Crystal record: Nb6Si2CN3 (Amm2)

Nb6Si2CN3 was built from W2CN (Amm2; itself made from WN by substitution) by replacing W by Nb, then replacing 66.7% of the C by Si in an ordered pattern.

VASP relaxed the cell in r2SCAN, with PBE PAW potentials (C, N, Si, Nb_sv), a 520 eV cutoff, Gaussian smearing of 0.1 eV. A copy was also relaxed with PBE (Quantum ESPRESSO) and the machine-learned potential PET-MAD-S 1.6.

Computing times, on virtual CPUs of a shared server
Method | k-points | One run
r2SCAN (VASP) | 10×6×10 | not given
PBE (Quantum ESPRESSO) | 10×6×10 | 2.5 min on 16 CPUs
r2SCAN+rVV10 (VASP) | 10×6×10 | not given
PET-MAD-S 1.6 | n/a | under 1 s on 1 CPU
One run is the wall time to compute the 12-atom cell from scratch, at fixed geometry with those k-points, plus any analysis of its bands, orbitals and charges, which differs between methods.

A machine-learned potential finds that this structure, once disturbed, distorts and gains at least 242 meV per atom. The density of states is a broadened average over interpolated bands, and can be 20% or more from the value at the Fermi level itself. The formation energy's elemental references include diamond-cubic C.

data_Nb6Si2CN3
_symmetry_space_group_name_H-M 'Amm2'
_symmetry_Int_Tables_number 38
_cell_length_a 6.38
_cell_length_b 2.96
_cell_length_c 16.626
_cell_angle_alpha 90
_cell_angle_beta 90
_cell_angle_gamma 90
loop_
_atom_site_label
_atom_site_fract_x
_atom_site_fract_y
_atom_site_fract_z
Si1 0.5 0 0.4351
C1 0.5 0 0.7771
Si2 0 0 0.1211
N1 0 0 0.4421
N2 0 0 0.785
N3 0.5 0 0.113
Nb1 0.2276 0 0.9987
Nb2 0.233 0 0.326
Nb3 0.2891 0 0.672

Formation energy (eV/atom): r2SCAN gives −0.478, PBE gives −0.388, PET-MAD-S 1.6 gives −0.555
Volume per atom (Å³): r2SCAN gives 13.08, PBE gives 13.15, PET-MAD-S 1.6 gives 13.01
Bulk modulus (GPa): PET-MAD-S 1.6 gives 203
Density of states within 0.4 eV of E_F (states/eV per atom): r2SCAN gives 0.45, PBE gives 0.50

It has no band gap in r2SCAN, and the states at the Fermi level are mainly Nb d.

At 0 K, PET-MAD-S 1.6 finds no imaginary vibration in a supercell of 24 atoms.